Crystal record: Sn3Be2Se4Te (R3m)

This crystal was modelled from Cd3Zn2Se4Te (R3m; itself made from CdSe by substitution) by replacing Zn by Be, then replacing Cd by Sn.

Our DFT code relaxed the cell in PBEsol, with our DFT code's soft PAW datasets, plane waves to 420 eV, Gaussian smearing of 0.1 eV. A copy was also relaxed with the machine-learned potential PET-OMat-S.

Computing times, on virtual CPUs of a shared AMD EPYC server
Method | k-points | One run
PBEsol (our DFT code) | 9×9×9 | 3.1 min on 1 CPU
PET-OMat-S | n/a | under 1 s on 1 CPU
One run is the wall time to compute the 10-atom cell from scratch, at fixed geometry with those k-points, plus any analysis of its bands, orbitals and charges, which differs between methods.

The cell's proportions changed by 36% as it relaxed. A machine-learned potential finds that this structure, once disturbed, distorts and gains at least 46 meV per atom.

data_Sn3Be2Se4Te
_symmetry_space_group_name_H-M 'R3m'
_symmetry_Int_Tables_number 160
_cell_length_a 3.789
_cell_length_b 3.789
_cell_length_c 65.267
_cell_angle_alpha 90
_cell_angle_beta 90
_cell_angle_gamma 120
loop_
_atom_site_label
_atom_site_fract_x
_atom_site_fract_y
_atom_site_fract_z
Be1 0 0 0.9892
Be2 0 0 0.6114
Se1 0 0 0.331
Se2 0 0 0.7438
Se3 0 0 0.1561
Se4 0 0 0.9527
Sn1 0 0 0.3858
Sn2 0 0 0.7981
Sn3 0 0 0.2101
Te1 0 0 0.5718

Formation energy (eV/atom): PBEsol gives −0.331, PET-OMat-S gives −0.372
Volume per atom (Å³): PBEsol gives 27.05, PET-OMat-S gives 29.64

It has no band gap in PBEsol. r2SCAN in the program VASP has no result, as it relaxes the crystal to another structure. The hybrid HISS in our DFT code has no result, as it relaxes the crystal to another structure.

At 0 K, PET-OMat-S finds a vibration that is very soft or unstable.